Relaxed structures: MgZrPdAg

Films of MgZrPdAg with (110) faces were cut to different thicknesses. Each has the bulk's composition, and bare surfaces. The in-plane lattice was held at the bulk's, and all atoms relaxed.

MgZrPdAg (F-43m), relaxed in r2SCAN+SOC:
{"group": "F-43m", "cell": {"a": 6.618}, "sites": [["Ag", "4d", 0.25, 0.25, 0.75], ["Mg", "4a", 0, 0, 0], ["Pd", "4c", 0.25, 0.25, 0.25], ["Zr", "4b", 0, 0, 0.5]]}

The (110) surface of MgZrPdAg (F-43m), 4.6 Å film, relaxed in r2SCAN:
8
Lattice="6.619 0 0 0 4.6803 0 0 0 15.3229" pbc="T T F"
Ag 1.464 0 6.036
Mg 3.358 2.34 6.163
Pd 5.181 0 6.525
Zr 6.544 2.34 7.086
Zr 3.235 0 8.237
Pd 1.871 2.34 8.798
Mg 0.049 0 9.16
Ag 4.774 2.34 9.287

The (110) surface of MgZrPdAg (F-43m), 4.6 Å film, relaxed in PBEsol:
8
Lattice="6.5697 0 0 0 4.6455 0 0 0 15.3229" pbc="T T F"
Ag 1.452 0 6.105
Mg 3.334 2.323 6.196
Pd 5.137 0 6.542
Zr 6.501 2.323 7.056
Zr 3.217 0 8.267
Pd 1.852 2.323 8.781
Mg 0.049 0 9.127
Ag 4.737 2.323 9.218

The (110) surface of MgZrPdAg (F-43m), 4.6 Å film, relaxed in r2SCAN+SOC:
8
Lattice="6.618 0 0 0 4.6796 0 0 0 15.3229" pbc="T T F"
Ag 1.464 0 6.04
Mg 3.357 2.34 6.165
Pd 5.179 0 6.525
Zr 6.544 2.34 7.084
Zr 3.235 0 8.239
Pd 1.87 2.34 8.798
Mg 0.048 0 9.158
Ag 4.773 2.34 9.283

The (110) surface of MgZrPdAg (F-43m), 9.3 Å film, relaxed in r2SCAN:
16
Lattice="6.619 0 0 0 4.6803 0 0 0 19.9688" pbc="T T F"
Ag 1.78 0 5.9
Mg 3.564 2.34 6.242
Pd 5.144 0 6.789
Zr 0.311 2.34 6.835
Zr 2.966 0 8.445
Ag 4.839 2.34 8.803
Mg 6.502 0 8.973
Pd 1.371 2.34 9.148
Pd 4.68 0 10.821
Mg 3.193 2.34 10.996
Ag 1.53 0 11.166
Zr 6.275 2.34 11.524
Zr 3.62 0 13.133
Pd 1.834 2.34 13.18
Mg 0.254 0 13.727
Ag 5.09 2.34 14.068

The (110) surface of MgZrPdAg (F-43m), 9.3 Å film, relaxed in PBEsol:
16
Lattice="6.5697 0 0 0 4.6455 0 0 0 19.9688" pbc="T T F"
Ag 1.737 0 5.974
Mg 3.512 2.323 6.28
Pd 5.106 0 6.79
Zr 0.281 2.323 6.842
Zr 2.97 0 8.48
Ag 4.811 2.323 8.819
Mg 6.473 0 8.958
Pd 1.389 2.323 9.135
Pd 4.674 0 10.833
Mg 3.188 2.323 11.01
Ag 1.526 0 11.15
Zr 6.255 2.323 11.489
Zr 3.566 0 13.127
Pd 1.821 2.323 13.179
Mg 0.227 0 13.689
Ag 5.022 2.323 13.995

The (110) surface of MgZrPdAg (F-43m), 9.3 Å film, relaxed in r2SCAN+SOC:
16
Lattice="6.618 0 0 0 4.6796 0 0 0 19.9688" pbc="T T F"
Ag 1.779 0 5.904
Mg 3.562 2.34 6.242
Pd 5.143 0 6.789
Zr 0.309 2.34 6.834
Zr 2.967 0 8.447
Ag 4.839 2.34 8.803
Mg 6.502 0 8.972
Pd 1.372 2.34 9.148
Pd 4.68 0 10.821
Mg 3.193 2.34 10.996
Ag 1.53 0 11.166
Zr 6.276 2.34 11.522
Zr 3.618 0 13.134
Pd 1.834 2.34 13.18
Mg 0.253 0 13.727
Ag 5.088 2.34 14.065

The (110) surface of MgZrPdAg (F-43m), 13.9 Å film, relaxed in r2SCAN:
24
Lattice="6.619 0 0 0 4.6803 0 0 0 24.6146" pbc="T T F"
Ag 1.71 0 5.891
Mg 3.594 2.34 6.204
Pd 5.256 0 6.718
Zr 0.312 2.34 6.912
Zr 3.066 0 8.356
Ag 4.72 2.34 8.839
Mg 6.466 0 8.976
Pd 1.701 2.34 9.066
Ag 1.705 0 10.973
Pd 4.74 0 11.045
Zr 6.497 2.34 11.173
Mg 3.258 2.34 11.306
Mg 6.568 0 13.309
Zr 3.187 0 13.442
Pd 1.43 2.34 13.569
Ag 5.014 2.34 13.641
Pd 5.01 0 15.549
Mg 3.156 2.34 15.639
Ag 1.41 0 15.776
Zr 6.376 2.34 16.259
Zr 3.621 0 17.702
Pd 1.946 2.34 17.896
Mg 0.285 0 18.411
Ag 5.019 2.34 18.723

The (110) surface of MgZrPdAg (F-43m), 13.9 Å film, relaxed in PBEsol:
24
Lattice="6.5697 0 0 0 4.6455 0 0 0 24.6146" pbc="T T F"
Ag 1.669 0 5.975
Mg 3.55 2.323 6.248
Pd 5.22 0 6.743
Zr 0.292 2.323 6.954
Zr 3.061 0 8.395
Ag 4.687 2.323 8.875
Mg 6.437 0 8.992
Pd 1.701 2.323 9.088
Ag 1.701 0 10.981
Pd 4.699 0 11.038
Zr 6.45 2.323 11.174
Mg 3.234 2.323 11.335
Mg 6.519 0 13.28
Zr 3.165 0 13.44
Pd 1.414 2.323 13.577
Ag 4.986 2.323 13.634
Pd 4.986 0 15.527
Mg 3.152 2.323 15.622
Ag 1.402 0 15.739
Zr 6.346 2.323 16.219
Zr 3.577 0 17.661
Pd 1.935 2.323 17.872
Mg 0.265 0 18.367
Ag 4.954 2.323 18.64

The (110) surface of MgZrPdAg (F-43m), 13.9 Å film, relaxed in r2SCAN+SOC:
24
Lattice="6.618 0 0 0 4.6796 0 0 0 24.6146" pbc="T T F"
Ag 1.713 0 5.899
Mg 3.594 2.34 6.205
Pd 5.253 0 6.722
Zr 0.311 2.34 6.911
Zr 3.067 0 8.363
Ag 4.723 2.34 8.837
Mg 6.467 0 8.977
Pd 1.697 2.34 9.067
Ag 1.703 0 10.975
Pd 4.737 0 11.044
Zr 6.495 2.34 11.174
Mg 3.257 2.34 11.304
Mg 6.566 0 13.31
Zr 3.186 0 13.441
Pd 1.428 2.34 13.57
Ag 5.012 2.34 13.639
Pd 5.006 0 15.547
Mg 3.158 2.34 15.638
Ag 1.414 0 15.778
Zr 6.376 2.34 16.252
Zr 3.62 0 17.703
Pd 1.944 2.34 17.893
Mg 0.285 0 18.41
Ag 5.022 2.34 18.716

The (110) surface of MgZrPdAg (F-43m), 18.6 Å film, relaxed in r2SCAN:
32
Lattice="6.619 0 0 0 4.6803 0 0 0 29.2605" pbc="T T F"
Ag 1.758 0 5.862
Mg 3.62 2.34 6.175
Pd 5.272 0 6.694
Zr 0.338 2.34 6.857
Zr 3.082 0 8.343
Ag 4.767 2.34 8.786
Mg 6.493 0 8.95
Pd 1.69 2.34 9.03
Ag 1.715 0 10.985
Pd 4.815 0 11.068
Mg 3.292 2.34 11.192
Zr 6.529 2.34 11.168
Zr 3.23 0 13.425
Mg 6.541 0 13.393
Pd 1.544 2.34 13.499
Ag 4.886 2.34 13.536
Ag 1.577 0 15.724
Pd 4.853 0 15.761
Zr 6.539 2.34 15.836
Mg 3.231 2.34 15.867
Zr 3.219 0 18.092
Mg 6.601 0 18.068
Pd 1.506 2.34 18.193
Ag 5.024 2.34 18.276
Pd 5 0 20.23
Mg 3.184 2.34 20.311
Ag 1.458 0 20.475
Zr 6.392 2.34 20.918
Zr 3.647 0 22.404
Pd 1.962 2.34 22.567
Mg 0.31 0 23.085
Ag 5.067 2.34 23.399

The (110) surface of MgZrPdAg (F-43m), 18.6 Å film, relaxed in PBEsol:
32
Lattice="6.5697 0 0 0 4.6455 0 0 0 29.2605" pbc="T T F"
Ag 1.721 0 5.971
Mg 3.57 2.323 6.242
Pd 5.228 0 6.735
Zr 0.313 2.323 6.908
Zr 3.08 0 8.414
Ag 4.739 2.323 8.838
Mg 6.468 0 8.978
Pd 1.683 2.323 9.067
Ag 1.7 0 11.015
Pd 4.772 0 11.067
Mg 3.265 2.323 11.231
Zr 6.477 2.323 11.19
Zr 3.216 0 13.427
Mg 6.497 0 13.394
Pd 1.538 2.323 13.514
Ag 4.861 2.323 13.558
Ag 1.576 0 15.703
Pd 4.823 0 15.747
Zr 6.501 2.323 15.834
Mg 3.212 2.323 15.867
Mg 6.549 0 18.03
Zr 3.192 0 18.07
Pd 1.488 2.323 18.193
Ag 4.985 2.323 18.246
Pd 4.968 0 20.194
Mg 3.183 2.323 20.283
Ag 1.454 0 20.422
Zr 6.365 2.323 20.847
Zr 3.598 0 22.353
Pd 1.943 2.323 22.525
Mg 0.285 0 23.018
Ag 5.006 2.323 23.289

The (110) surface of MgZrPdAg (F-43m), 18.6 Å film, relaxed in r2SCAN+SOC:
32
Lattice="6.618 0 0 0 4.6796 0 0 0 29.2605" pbc="T T F"
Ag 1.759 0 5.868
Mg 3.619 2.34 6.176
Pd 5.269 0 6.695
Zr 0.337 2.34 6.856
Zr 3.083 0 8.348
Ag 4.768 2.34 8.786
Mg 6.494 0 8.95
Pd 1.689 2.34 9.032
Ag 1.713 0 10.987
Pd 4.812 0 11.065
Mg 3.29 2.34 11.193
Zr 6.526 2.34 11.168
Zr 3.231 0 13.424
Mg 6.54 0 13.393
Pd 1.545 2.34 13.5
Ag 4.887 2.34 13.539
Ag 1.578 0 15.722
Pd 4.854 0 15.761
Zr 6.54 2.34 15.836
Mg 3.231 2.34 15.868
Zr 3.217 0 18.092
Mg 6.599 0 18.067
Pd 1.503 2.34 18.196
Ag 5.022 2.34 18.273
Pd 4.998 0 20.229
Mg 3.185 2.34 20.311
Ag 1.459 0 20.475
Zr 6.392 2.34 20.912
Zr 3.646 0 22.404
Pd 1.96 2.34 22.565
Mg 0.31 0 23.085
Ag 5.068 2.34 23.393
